Relaxed structures: Ge2Si9C5

In Ge2Si9C5, every Si atom was replaced by Sn or Pb. Each began in the structure of Ge2Si9C5, and the atoms and the lattice relaxed within its symmetry.

Ge2Si9C5 (R3m), unstable to distortion according to a learned potential, relaxed in PBEsol (VASP):
{"group": "R3m", "cell": {"a": 3.366, "c": 69.599}, "sites": [["C", "3a", 0, 0, 0.0598], ["C", "3a", 0, 0, 0.1865], ["C", "3a", 0, 0, 0.5899], ["C", "3a", 0, 0, 0.6913], ["C", "3a", 0, 0, 0.847], ["Ge", "3a", 0, 0, 0.4373], ["Ge", "3a", 0, 0, 0.9326], ["Si", "3a", 0, 0, 0.0868], ["Si", "3a", 0, 0, 0.2133], ["Si", "3a", 0, 0, 0.3162], ["Si", "3a", 0, 0, 0.3499], ["Si", "3a", 0, 0, 0.4709], ["Si", "3a", 0, 0, 0.5628], ["Si", "3a", 0, 0, 0.7184], ["Si", "3a", 0, 0, 0.8202], ["Si", "3a", 0, 0, 0.967]]}

Ge2Sn9C5 (R3m), unstable to distortion according to a learned potential, relaxed in PBEsol (VASP):
{"group": "R3m", "cell": {"a": 3.231, "c": 102.924}, "sites": [["C", "3a", 0, 0, 0.152], ["C", "3a", 0, 0, 0.3055], ["C", "3a", 0, 0, 0.4057], ["C", "3a", 0, 0, 0.8142], ["C", "3a", 0, 0, 0.9425], ["Ge", "3a", 0, 0, 0.0663], ["Ge", "3a", 0, 0, 0.5633], ["Sn", "3a", 0, 0, 0.0392], ["Sn", "3a", 0, 0, 0.174], ["Sn", "3a", 0, 0, 0.2848], ["Sn", "3a", 0, 0, 0.4275], ["Sn", "3a", 0, 0, 0.5359], ["Sn", "3a", 0, 0, 0.6484], ["Sn", "3a", 0, 0, 0.677], ["Sn", "3a", 0, 0, 0.7923], ["Sn", "3a", 0, 0, 0.9213]]}

Ge2Pb9C5 (R3m), unstable to distortion according to a learned potential, relaxed in PBEsol (VASP):
{"group": "R3m", "cell": {"a": 3.301, "c": 109.406}, "sites": [["C", "3a", 0, 0, 0.0584], ["C", "3a", 0, 0, 0.186], ["C", "3a", 0, 0, 0.5942], ["C", "3a", 0, 0, 0.6949], ["C", "3a", 0, 0, 0.8487], ["Ge", "3a", 0, 0, 0.4376], ["Ge", "3a", 0, 0, 0.9327], ["Pb", "3a", 0, 0, 0.0797], ["Pb", "3a", 0, 0, 0.2076], ["Pb", "3a", 0, 0, 0.322], ["Pb", "3a", 0, 0, 0.3508], ["Pb", "3a", 0, 0, 0.4642], ["Pb", "3a", 0, 0, 0.5723], ["Pb", "3a", 0, 0, 0.7151], ["Pb", "3a", 0, 0, 0.827], ["Pb", "3a", 0, 0, 0.959]]}
